Relaxed structures: Ta3Se

In Ta3Se, a fraction x of the Se atoms was replaced by S. Every composition used one cell of 8 atoms with 2 of these sites, and the atoms and the lattice relaxed.

Ta3Se (Pm-3n), relaxed in r2SCAN (our DFT code):
{"group": "Pm-3n", "cell": {"a": 5.157}, "sites": [["Se", "2a", 0, 0, 0], ["Ta", "6c", 0, 0.5, 0.25]]}

Ta3Se (Pm-3n), relaxed in r2SCAN+SOC (our DFT code):
{"group": "Pm-3n", "cell": {"a": 5.158}, "sites": [["Se", "2a", 0, 0, 0], ["Ta", "6c", 0, 0.5, 0.25]]}

Ta3Se (Pm-3n), relaxed in OFR2 (VASP):
{"group": "Pm-3n", "cell": {"a": 5.141}, "sites": [["Se", "2a", 0, 0, 0], ["Ta", "6c", 0, 0.5, 0.25]]}

Ta6SeS (Pm-3), unstable to distortion according to a learned potential, relaxed in PBEsol (our DFT code):
{"group": "Pm-3", "cell": {"a": 5.087}, "sites": [["S", "1a", 0, 0, 0], ["Se", "1b", 0.5, 0.5, 0.5], ["Ta", "6f", 0, 0.5, 0.2493]]}

Ta6SeS (Pm-3), unstable to distortion according to a learned potential, relaxed in LDA (GPAW):
{"group": "Pm-3", "cell": {"a": 5.045}, "sites": [["S", "1a", 0, 0, 0], ["Se", "1b", 0.5, 0.5, 0.5], ["Ta", "6f", 0, 0.5, 0.2491]]}

Ta6SeS (Pm-3), unstable to distortion according to a learned potential, relaxed in r2SCAN+SOC (our DFT code):
{"group": "Pm-3", "cell": {"a": 5.12}, "sites": [["S", "1a", 0, 0, 0], ["Se", "1b", 0.5, 0.5, 0.5], ["Ta", "6f", 0, 0.5, 0.2494]]}

Ta6SeS (Pm-3), unstable to distortion according to a learned potential, relaxed in OFR2 (VASP):
{"group": "Pm-3", "cell": {"a": 5.105}, "sites": [["S", "1a", 0, 0, 0], ["Se", "1b", 0.5, 0.5, 0.5], ["Ta", "6f", 0, 0.5, 0.2494]]}

Ta6SeS (Pm-3), unstable to distortion according to a learned potential, relaxed in HSE06 (our DFT code):
{"group": "Pm-3", "cell": {"a": 5.113}, "sites": [["S", "1a", 0, 0, 0], ["Se", "1b", 0.5, 0.5, 0.5], ["Ta", "6f", 0, 0.5, 0.2496]]}

Ta3S (Pm-3n), unstable to distortion according to a learned potential, relaxed in r2SCAN (our DFT code):
{"group": "Pm-3n", "cell": {"a": 5.08}, "sites": [["S", "2a", 0, 0, 0], ["Ta", "6c", 0, 0.5, 0.25]]}

Ta3S (Pm-3n), unstable to distortion according to a learned potential, relaxed in PBEsol (our DFT code):
{"group": "Pm-3n", "cell": {"a": 5.045}, "sites": [["S", "2a", 0, 0, 0], ["Ta", "6c", 0, 0.5, 0.25]]}

Ta3S (Pm-3n), unstable to distortion according to a learned potential, relaxed in LDA (GPAW):
{"group": "Pm-3n", "cell": {"a": 5.002}, "sites": [["S", "2a", 0, 0, 0], ["Ta", "6c", 0, 0.5, 0.25]]}

Ta3S (Pm-3n), unstable to distortion according to a learned potential, relaxed in OFR2 (VASP):
{"group": "Pm-3n", "cell": {"a": 5.067}, "sites": [["S", "2a", 0, 0, 0], ["Ta", "6c", 0, 0.5, 0.25]]}

Ta3S (Pm-3n), unstable to distortion according to a learned potential, relaxed in HSE06 (our DFT code):
{"group": "Pm-3n", "cell": {"a": 5.072}, "sites": [["S", "2a", 0, 0, 0], ["Ta", "6c", 0, 0.5, 0.25]]}
